Relaxed structures: Zr2MnIr2CuAl2

In Zr2MnIr2CuAl2, every Cu atom was replaced by Ni or Zn. Each began in the structure of Zr2MnIr2CuAl2, and the atoms and the lattice relaxed within its symmetry.

Zr2MnIr2CuAl2 (Fmm2), relaxed in GAM (VASP):
{"group": "Fmm2", "cell": {"a": 8.774, "b": 8.825, "c": 12.68}, "sites": [["Al", "8c", 0, 0.248, 0.3786], ["Al", "8d", 0.2497, 0, 0.1213], ["Cu", "4a", 0, 0, 0.0063], ["Cu", "4a", 0, 0, 0.7426], ["Ir", "4a", 0, 0, 0.2532], ["Ir", "4a", 0, 0, 0.4982], ["Ir", "8b", 0.25, 0.25, 0.2501], ["Mn", "8b", 0.25, 0.25, 0.4997], ["Zr", "8c", 0, 0.2495, 0.1203], ["Zr", "8d", 0.2423, 0, 0.8798]]}

Zr2MnIr2NiAl2 (Fmm2), relaxed in PBEsol (VASP):
{"group": "Fmm2", "cell": {"a": 8.576, "b": 8.694, "c": 12.594}, "sites": [["Al", "8c", 0, 0.2468, 0.3779], ["Al", "8d", 0.2493, 0, 0.6225], ["Ir", "4a", 0, 0, 0.2536], ["Ir", "4a", 0, 0, 0.4978], ["Ir", "8b", 0.25, 0.25, 0.2513], ["Mn", "8b", 0.25, 0.25, 0.4993], ["Ni", "4a", 0, 0, 0.0082], ["Ni", "4a", 0, 0, 0.7381], ["Zr", "8c", 0, 0.2487, 0.1198], ["Zr", "8d", 0.2359, 0, 0.8802]]}

Zr2MnIr2NiAl2 (Fmm2), relaxed in GAM (VASP):
{"group": "Fmm2", "cell": {"a": 8.677, "b": 8.769, "c": 12.676}, "sites": [["Al", "8c", 0, 0.2484, 0.3784], ["Al", "8d", 0.2493, 0, 0.6219], ["Ir", "4a", 0, 0, 0.2539], ["Ir", "4a", 0, 0, 0.4971], ["Ir", "8b", 0.25, 0.25, 0.2509], ["Mn", "8b", 0.25, 0.25, 0.4993], ["Ni", "4a", 0, 0, 0.0083], ["Ni", "4a", 0, 0, 0.7397], ["Zr", "8c", 0, 0.249, 0.1201], ["Zr", "8d", 0.2368, 0, 0.8799]]}

Zr2MnIr2ZnAl2 (Fmm2), relaxed in PBEsol (VASP):
{"group": "Fmm2", "cell": {"a": 8.765, "b": 8.773, "c": 12.633}, "sites": [["Al", "8c", 0, 0.2488, 0.8787], ["Al", "8d", 0.2459, 0, 0.6217], ["Ir", "4a", 0, 0, 0.5004], ["Ir", "4a", 0, 0, 0.7488], ["Ir", "8b", 0.25, 0.25, 0.2509], ["Mn", "8b", 0.25, 0.25, 0.4994], ["Zn", "4a", 0, 0, 0.2493], ["Zn", "4a", 0, 0, 0.9999], ["Zr", "8c", 0, 0.2474, 0.1205], ["Zr", "8d", 0.2494, 0, 0.3796]]}

Zr2MnIr2ZnAl2 (Fmm2), relaxed in GAM (VASP):
{"group": "Fmm2", "cell": {"a": 8.852, "b": 8.857, "c": 12.731}, "sites": [["Al", "8c", 0, 0.2471, 0.3789], ["Al", "8d", 0.249, 0, 0.1208], ["Ir", "4a", 0, 0, 0.2521], ["Ir", "4a", 0, 0, 0.4991], ["Ir", "8b", 0.25, 0.25, 0.2493], ["Mn", "8b", 0.25, 0.25, 0.0005], ["Zn", "4a", 0, 0, 0.0017], ["Zn", "4a", 0, 0, 0.7482], ["Zr", "8c", 0, 0.2497, 0.6204], ["Zr", "8d", 0.2469, 0, 0.8795]]}
